Relaxed structures: Ba2SrTi3O9

In Ba2SrTi3O9, every Sr atom was replaced by Ca, Sn or Pb. Each began in the structure of Ba2SrTi3O9, and the atoms and the lattice relaxed within its symmetry.

Ba2SrTi3O9 (P4/mmm), unstable to distortion according to a learned potential, relaxed in PBEsol:
{"group": "P4/mmm", "cell": {"a": 3.944, "c": 11.83}, "sites": [["Ba", "2h", 0.5, 0.5, 0.1689], ["O", "1b", 0, 0, 0.5], ["O", "2f", 0, 0.5, 0], ["O", "2g", 0, 0, 0.1683], ["O", "4i", 0, 0.5, 0.3395], ["Sr", "1d", 0.5, 0.5, 0.5], ["Ti", "1a", 0, 0, 0], ["Ti", "2g", 0, 0, 0.3373]]}

Ba2CaTi3O9 (P4/mmm), held on the lattice of Ba2SrTi3O9, relaxed in PBEsol:
{"group": "P4/mmm", "cell": {"a": 3.944, "c": 11.83}, "sites": [["Ba", "2h", 0.5, 0.5, 0.1704], ["Ca", "1d", 0.5, 0.5, 0.5], ["O", "1b", 0, 0, 0.5], ["O", "2f", 0, 0.5, 0], ["O", "2g", 0, 0, 0.1695], ["O", "4i", 0, 0.5, 0.3437], ["Ti", "1a", 0, 0, 0], ["Ti", "2g", 0, 0, 0.34]]}
